Relaxed structures: AlGaN2

The amount of Ti in AlGaN2 was varied, by putting it in place of one Al atom (site 3 of 3) in cells of 48 and 24 atoms. In each cell the atoms and the lattice relaxed.

Ti substituting for Al (site 3 of 3) in AlGaN2 (P3m1), 8.33% Ti, spin-polarized, relaxed in PBEsol:
{"group": "P3m1", "cell": {"a": 6.319, "c": 15.297}, "sites": [["Al", "1b", "1/3", "2/3", 0.1676], ["Al", "1b", "1/3", "2/3", 0.5011], ["Al", "3d", 0.333, 0.1665, 0.1679], ["Al", "3d", 0.3369, 0.1685, 0.4997], ["Al", "3d", 0.5003, 0.0006, 0.6649], ["Ga", "1a", 0, 0, 0.0019], ["Ga", "1a", 0, 0, 0.3355], ["Ga", "1b", "1/3", "2/3", 0.8322], ["Ga", "3d", 0.0008, 0.5004, 0.3344], ["Ga", "3d", 0.3339, 0.167, 0.8321], ["Ga", "3d", 0.5001, 0.0001, 0.0024], ["N", "1a", 0, 0, 0.1306], ["N", "1a", 0, 0, 0.4656], ["N", "1a", 0, 0, 0.7895], ["N", "1b", "1/3", "2/3", 0.2917], ["N", "1b", "1/3", "2/3", 0.6259], ["N", "1b", "1/3", "2/3", 0.9602], ["N", "3d", 0.0001, 0.5001, 0.7888], ["N", "3d", 0.0012, 0.5006, 0.4626], ["N", "3d", 0.3327, 0.1664, 0.2925], ["N", "3d", 0.3337, 0.1669, 0.9601], ["N", "3d", 0.3461, 0.1731, 0.6237], ["N", "3d", 0.5001, 0.0002, 0.1309], ["Ti", "1a", 0, 0, 0.6583]]}

Ti substituting for Al (site 3 of 3) in AlGaN2 (P3m1), 16.7% Ti, spin-polarized, relaxed in PBEsol:
24
Lattice="1.577 2.7315 0 -3.1541 0 0 0 0 30.8105" pbc="T T T"
N -1.577 0.91 1.943
Al 0 0 2.514
N 0 0 4.414
Ga -1.577 0.91 5.07
N -1.577 0.91 7.036
Al 0 0 7.609
N 0 0 9.505
Ti -1.577 0.91 10.244
N -1.577 0.91 12.263
Ga 0 0 12.92
N 0 0 14.883
Ga -1.577 0.91 15.528
N -1.577 0.91 17.492
Al 0 0 18.063
N 0 0 19.963
Ga -1.577 0.91 20.619
N -1.577 0.91 22.581
Al 0 0 23.154
N 0 0 25.053
Al -1.577 0.91 25.634
N -1.577 0.91 27.533
Ga 0 0 28.186
N 0 0 30.144
Ga -1.577 0.91 30.79
